Relaxed structures: CrMnNi2As2

Biaxial strain was applied to CrMnNi2As2 in the (0001) plane. Positive strain is tensile. The atoms and the rest of the lattice relaxed, so that the only stress is the imposed one.

CrMnNi2As2 (P-62m), spin-polarized, relaxed in PBEsol (Quantum ESPRESSO):
{"group": "P-62m", "cell": {"a": 6.096, "c": 7.136}, "sites": [["As", "1a", 0, 0, 0], ["As", "1b", 0, 0, 0.5], ["As", "4h", "1/3", "2/3", 0.2512], ["Cr", "3g", 0, 0.5944, 0.5], ["Mn", "3f", 0, 0.5921, 0], ["Ni", "6i", 0, 0.2544, 0.2474]]}

CrMnNi2As2 (P-62m), +1% biaxial strain in the (0001) plane, spin-polarized, relaxed in PBEsol (Quantum ESPRESSO):
{"group": "P-62m", "cell": {"a": 6.157, "c": 7.06}, "sites": [["As", "1a", 0, 0, 0], ["As", "1b", 0, 0, 0.5], ["As", "4h", "1/3", "2/3", 0.2517], ["Cr", "3g", 0, 0.5968, 0.5], ["Mn", "3f", 0, 0.5939, 0], ["Ni", "6i", 0, 0.2565, 0.2471]]}

CrMnNi2As2 (P-62m), +1.5% biaxial strain in the (0001) plane, spin-polarized, relaxed in PBEsol (Quantum ESPRESSO):
{"group": "P-62m", "cell": {"a": 6.188, "c": 7.024}, "sites": [["As", "1a", 0, 0, 0], ["As", "1b", 0, 0, 0.5], ["As", "4h", "1/3", "2/3", 0.252], ["Cr", "3g", 0, 0.598, 0.5], ["Mn", "3f", 0, 0.5947, 0], ["Ni", "6i", 0, 0.2576, 0.2468]]}
